Relaxed structures: Ti2MoPd

In Ti2MoPd, every Ti atom was replaced by Zr, Nb or Hf. Each began in the structure of Ti2MoPd, and the atoms and the lattice relaxed within its symmetry.

Ti2MoPd (P4/mmm), relaxed in rev-vdW-DF2 (VASP):
{"group": "P4/mmm", "cell": {"a": 3.159, "c": 6.223}, "sites": [["Mo", "1c", 0.5, 0.5, 0], ["Pd", "1d", 0.5, 0.5, 0.5], ["Ti", "2g", 0, 0, 0.2379]]}

Ti2MoPd (P4/mmm), relaxed in vdW-DF3-opt1 (Quantum ESPRESSO):
{"group": "P4/mmm", "cell": {"a": 3.145, "c": 6.198}, "sites": [["Mo", "1c", 0.5, 0.5, 0], ["Pd", "1d", 0.5, 0.5, 0.5], ["Ti", "2g", 0, 0, 0.2378]]}

Zr2MoPd (P4/mmm), relaxed in rev-vdW-DF2 (VASP):
{"group": "P4/mmm", "cell": {"a": 3.343, "c": 6.565}, "sites": [["Mo", "1c", 0.5, 0.5, 0], ["Pd", "1d", 0.5, 0.5, 0.5], ["Zr", "2g", 0, 0, 0.2409]]}

Zr2MoPd (P4/mmm), relaxed in vdW-DF3-opt1 (Quantum ESPRESSO):
{"group": "P4/mmm", "cell": {"a": 3.33, "c": 6.535}, "sites": [["Mo", "1c", 0.5, 0.5, 0], ["Pd", "1d", 0.5, 0.5, 0.5], ["Zr", "2g", 0, 0, 0.2409]]}

Zr2MoPd (P4/mmm), relaxed in revTPSS (VASP):
{"group": "P4/mmm", "cell": {"a": 3.336, "c": 6.54}, "sites": [["Mo", "1c", 0.5, 0.5, 0], ["Pd", "1d", 0.5, 0.5, 0.5], ["Zr", "2g", 0, 0, 0.2417]]}

Zr2MoPd (P4/mmm), relaxed in HISS (our DFT code):
{"group": "P4/mmm", "cell": {"a": 3.346, "c": 6.614}, "sites": [["Mo", "1c", 0.5, 0.5, 0], ["Pd", "1d", 0.5, 0.5, 0.5], ["Zr", "2g", 0, 0, 0.2375]]}

Nb2MoPd (P4/mmm), relaxed in PBEsol (our DFT code):
{"group": "P4/mmm", "cell": {"a": 3.234, "c": 6.233}, "sites": [["Mo", "1c", 0.5, 0.5, 0], ["Nb", "2g", 0, 0, 0.2383], ["Pd", "1d", 0.5, 0.5, 0.5]]}

Nb2MoPd (P4/mmm), relaxed in rev-vdW-DF2 (VASP):
{"group": "P4/mmm", "cell": {"a": 3.26, "c": 6.288}, "sites": [["Mo", "1c", 0.5, 0.5, 0], ["Nb", "2g", 0, 0, 0.2383], ["Pd", "1d", 0.5, 0.5, 0.5]]}

Nb2MoPd (P4/mmm), relaxed in vdW-DF3-opt1 (Quantum ESPRESSO):
{"group": "P4/mmm", "cell": {"a": 3.241, "c": 6.251}, "sites": [["Mo", "1c", 0.5, 0.5, 0], ["Nb", "2g", 0, 0, 0.2378], ["Pd", "1d", 0.5, 0.5, 0.5]]}

Nb2MoPd (P4/mmm), relaxed in revTPSS (VASP):
{"group": "P4/mmm", "cell": {"a": 3.245, "c": 6.243}, "sites": [["Mo", "1c", 0.5, 0.5, 0], ["Nb", "2g", 0, 0, 0.239], ["Pd", "1d", 0.5, 0.5, 0.5]]}

Nb2MoPd (P4/mmm), relaxed in HSE06 (our DFT code):
{"group": "P4/mmm", "cell": {"a": 3.237, "c": 6.292}, "sites": [["Mo", "1c", 0.5, 0.5, 0], ["Nb", "2g", 0, 0, 0.2362], ["Pd", "1d", 0.5, 0.5, 0.5]]}

Nb2MoPd (P4/mmm), relaxed in HISS (our DFT code):
{"group": "P4/mmm", "cell": {"a": 3.236, "c": 6.279}, "sites": [["Mo", "1c", 0.5, 0.5, 0], ["Nb", "2g", 0, 0, 0.236], ["Pd", "1d", 0.5, 0.5, 0.5]]}

Hf2MoPd (P4/mmm), relaxed in vdW-DF3-opt1 (Quantum ESPRESSO):
{"group": "P4/mmm", "cell": {"a": 3.301, "c": 6.476}, "sites": [["Hf", "2g", 0, 0, 0.2413], ["Mo", "1c", 0.5, 0.5, 0], ["Pd", "1d", 0.5, 0.5, 0.5]]}

Hf2MoPd (P4/mmm), relaxed in revTPSS (VASP):
{"group": "P4/mmm", "cell": {"a": 3.304, "c": 6.471}, "sites": [["Hf", "2g", 0, 0, 0.2421], ["Mo", "1c", 0.5, 0.5, 0], ["Pd", "1d", 0.5, 0.5, 0.5]]}

Hf2MoPd (P4/mmm), relaxed in HISS (our DFT code):
{"group": "P4/mmm", "cell": {"a": 3.324, "c": 6.578}, "sites": [["Hf", "2g", 0, 0, 0.2372], ["Mo", "1c", 0.5, 0.5, 0], ["Pd", "1d", 0.5, 0.5, 0.5]]}

Zr2MoPd (P4/mmm), held on the lattice of Ti2MoPd, relaxed in r2SCAN (our DFT code):
{"group": "P4/mmm", "cell": {"a": 3.163, "c": 6.248}, "sites": [["Mo", "1c", 0.5, 0.5, 0], ["Pd", "1d", 0.5, 0.5, 0.5], ["Zr", "2g", 0, 0, 0.2435]]}

Zr2MoPd (P4/mmm), held on the lattice of Ti2MoPd, relaxed in PBEsol (our DFT code):
{"group": "P4/mmm", "cell": {"a": 3.14, "c": 6.187}, "sites": [["Mo", "1c", 0.5, 0.5, 0], ["Pd", "1d", 0.5, 0.5, 0.5], ["Zr", "2g", 0, 0, 0.2438]]}

Zr2MoPd (P4/mmm), held on the lattice of Ti2MoPd, relaxed in rev-vdW-DF2 (VASP):
{"group": "P4/mmm", "cell": {"a": 3.159, "c": 6.223}, "sites": [["Mo", "1c", 0.5, 0.5, 0], ["Pd", "1d", 0.5, 0.5, 0.5], ["Zr", "2g", 0, 0, 0.2438]]}

Zr2MoPd (P4/mmm), held on the lattice of Ti2MoPd, relaxed in vdW-DF3-opt1 (Quantum ESPRESSO):
{"group": "P4/mmm", "cell": {"a": 3.145, "c": 6.198}, "sites": [["Mo", "1c", 0.5, 0.5, 0], ["Pd", "1d", 0.5, 0.5, 0.5], ["Zr", "2g", 0, 0, 0.2436]]}

Zr2MoPd (P4/mmm), held on the lattice of Ti2MoPd, relaxed in revTPSS (VASP):
{"group": "P4/mmm", "cell": {"a": 3.153, "c": 6.206}, "sites": [["Mo", "1c", 0.5, 0.5, 0], ["Pd", "1d", 0.5, 0.5, 0.5], ["Zr", "2g", 0, 0, 0.2442]]}

Zr2MoPd (P4/mmm), held on the lattice of Ti2MoPd, relaxed in HSE06 (our DFT code):
{"group": "P4/mmm", "cell": {"a": 3.156, "c": 6.258}, "sites": [["Mo", "1c", 0.5, 0.5, 0], ["Pd", "1d", 0.5, 0.5, 0.5], ["Zr", "2g", 0, 0, 0.2417]]}

Zr2MoPd (P4/mmm), held on the lattice of Ti2MoPd, relaxed in HISS (our DFT code):
{"group": "P4/mmm", "cell": {"a": 3.149, "c": 6.262}, "sites": [["Mo", "1c", 0.5, 0.5, 0], ["Pd", "1d", 0.5, 0.5, 0.5], ["Zr", "2g", 0, 0, 0.2416]]}
